Relaxed structures: Sc2AlN3

Biaxial strain was applied to Sc2AlN3 in the (0001) plane. Positive strain is tensile. Indices refer to the conventional cell of the ordered crystal (P-3m1). On the cubic axes of the simpler crystal in which Al and Sc aren't told apart, (0001) is of the type {111}. The atoms and the rest of the lattice relaxed, so that the only stress is the imposed one.

Sc2AlN3 (P-3m1), relaxed in r2SCAN (VASP):
{"group": "P-3m1", "cell": {"a": 3.091, "c": 7.532}, "sites": [["Al", "1a", 0, 0, 0], ["N", "1b", 0, 0, 0.5], ["N", "2d", "1/3", "2/3", 0.8508], ["Sc", "2d", "1/3", "2/3", 0.3245]]}

Sc2AlN3 (P-3m1), +0.8% biaxial strain in the (0001) plane, relaxed in r2SCAN (VASP):
{"group": "P-3m1", "cell": {"a": 3.116, "c": 7.51}, "sites": [["Al", "1a", 0, 0, 0], ["N", "1b", 0, 0, 0.5], ["N", "2d", "1/3", "2/3", 0.8505], ["Sc", "2d", "1/3", "2/3", 0.3246]]}

Sc2AlN3 (P-3m1), +0.8% biaxial strain in the (0001) plane, relaxed in PBEsol (Quantum ESPRESSO):
{"group": "P-3m1", "cell": {"a": 3.099, "c": 7.449}, "sites": [["Al", "1a", 0, 0, 0], ["N", "1b", 0, 0, 0.5], ["N", "2d", "1/3", "2/3", 0.849], ["Sc", "2d", "1/3", "2/3", 0.325]]}

Sc2AlN3 (P-3m1), +1.6% biaxial strain in the (0001) plane, relaxed in r2SCAN (VASP):
{"group": "P-3m1", "cell": {"a": 3.141, "c": 7.488}, "sites": [["Al", "1a", 0, 0, 0], ["N", "1b", 0, 0, 0.5], ["N", "2d", "1/3", "2/3", 0.8502], ["Sc", "2d", "1/3", "2/3", 0.3246]]}

Sc2AlN3 (P-3m1), +1.6% biaxial strain in the (0001) plane, relaxed in PBEsol (Quantum ESPRESSO):
{"group": "P-3m1", "cell": {"a": 3.123, "c": 7.426}, "sites": [["Al", "1a", 0, 0, 0], ["N", "1b", 0, 0, 0.5], ["N", "2d", "1/3", "2/3", 0.8487], ["Sc", "2d", "1/3", "2/3", 0.325]]}

Sc2AlN3 (P-3m1), +2.4% biaxial strain in the (0001) plane, relaxed in r2SCAN (VASP):
{"group": "P-3m1", "cell": {"a": 3.166, "c": 7.466}, "sites": [["Al", "1a", 0, 0, 0], ["N", "1b", 0, 0, 0.5], ["N", "2d", "1/3", "2/3", 0.85], ["Sc", "2d", "1/3", "2/3", 0.3246]]}

Sc2AlN3 (P-3m1), +2.4% biaxial strain in the (0001) plane, relaxed in PBEsol (Quantum ESPRESSO):
{"group": "P-3m1", "cell": {"a": 3.148, "c": 7.402}, "sites": [["Al", "1a", 0, 0, 0], ["N", "1b", 0, 0, 0.5], ["N", "2d", "1/3", "2/3", 0.8485], ["Sc", "2d", "1/3", "2/3", 0.3251]]}

Sc2AlN3 (P-3m1), +2.4% biaxial strain in the (0001) plane, other dimensions held, relaxed in r2SCAN (VASP):
{"group": "P-3m1", "cell": {"a": 3.166, "c": 7.532}, "sites": [["Al", "1a", 0, 0, 0], ["N", "1b", 0, 0, 0.5], ["N", "2d", "1/3", "2/3", 0.8499], ["Sc", "2d", "1/3", "2/3", 0.3247]]}

Sc2AlN3 (P-3m1), +2.4% biaxial strain in the (0001) plane, other dimensions held, relaxed in PBEsol (Quantum ESPRESSO):
{"group": "P-3m1", "cell": {"a": 3.148, "c": 7.473}, "sites": [["Al", "1a", 0, 0, 0], ["N", "1b", 0, 0, 0.5], ["N", "2d", "1/3", "2/3", 0.8484], ["Sc", "2d", "1/3", "2/3", 0.3252]]}
